Relaxed structures: AsGaAl2N4

In AsGaAl2N4, every Al atom was replaced by B, Sc, Y or Sb. Each began in the structure of AsGaAl2N4, and the atoms and the lattice relaxed within its symmetry.

AsGaSb2N4 (Pm), held on the lattice of AsGaAl2N4, relaxed in PBEsol (VASP):
{"group": "Pm", "cell": {"a": 5.43, "b": 3.113, "c": 5.471, "beta": 96.12}, "sites": [["As", "1b", 0.0902, 0.5, 0.4528], ["Ga", "1a", 0.6437, 0, 0.5618], ["N", "1a", 0.2623, 0, 0.5507], ["N", "1a", 0.6707, 0, 0.2375], ["N", "1b", 0.2315, 0.5, 0.0568], ["N", "1b", 0.8436, 0.5, 0.648], ["Sb", "1a", 0.4076, 0, 0.94], ["Sb", "1b", 0.8504, 0.5, 0.0361]]}
